Relaxed structures: FeTeSe

Films of FeTeSe with (100) faces were cut to different thicknesses. Each has the bulk's composition, and bare surfaces. Indices refer to the conventional cell of the ordered crystal (Pmn21). The in-plane lattice was held at the bulk's, and all atoms relaxed.

The (100) surface of FeTeSe (Pmn21), 3.8 Å film, relaxed in PBE (GPAW) (doubtful):
6
Lattice="5.0217 0 0 0 6.0281 0 0 0 14.8794" pbc="T T F"
Te 5.021 1.507 6.162
Se 2.51 4.521 6.22
Fe 1.396 0.001 7.44
Fe 3.626 3.015 7.439
Se 2.511 1.507 8.66
Te 0.001 4.521 8.718

The (100) surface of FeTeSe (Pmn21), 5.6 Å film, relaxed in PBE (GPAW) (doubtful):
9
Lattice="5.0217 0 0 0 6.0281 0 0 0 16.7588" pbc="T T F"
Te 4.788 0.928 6.459
Se 2.758 5.101 6.588
Fe 3.658 3.035 7.022
Fe 1.339 0.019 8.379
Se 2.224 2.056 8.379
Te 0.333 3.91 8.379
Fe 3.658 3.035 9.737
Se 2.758 5.101 10.171
Te 4.788 0.928 10.3

The (100) surface of FeTeSe (Pmn21), 7.5 Å film, relaxed in PBE (GPAW) (doubtful):
12
Lattice="5.0217 0 0 0 6.0281 0 0 0 18.6382" pbc="T T F"
Te 4.822 0.903 6.379
Se 2.715 5.109 6.529
Fe 3.65 3.025 6.835
Fe 1.34 0.016 8.321
Se 2.365 2.166 8.469
Te 0.175 3.851 8.454
Te 4.847 0.837 10.184
Se 2.657 5.18 10.169
Fe 3.682 3.03 10.317
Fe 1.372 0.011 11.803
Se 2.306 2.095 12.109
Te 0.199 3.917 12.259

The (100) surface of FeTeSe (Pmn21), 9.4 Å film, relaxed in PBE (GPAW) (doubtful):
15
Lattice="5.0217 0 0 0 6.0281 0 0 0 20.5177" pbc="T T F"
Te 4.828 0.893 6.382
Se 2.709 5.119 6.529
Fe 3.646 3.024 6.831
Fe 1.34 0.022 8.362
Te 0.182 3.862 8.423
Se 2.367 2.148 8.459
Te 4.887 0.808 10.259
Fe 3.688 3.02 10.259
Se 2.651 5.22 10.259
Se 2.367 2.148 12.059
Te 0.182 3.862 12.095
Fe 1.34 0.022 12.156
Fe 3.646 3.024 13.687
Se 2.709 5.119 13.988
Te 4.828 0.893 14.136
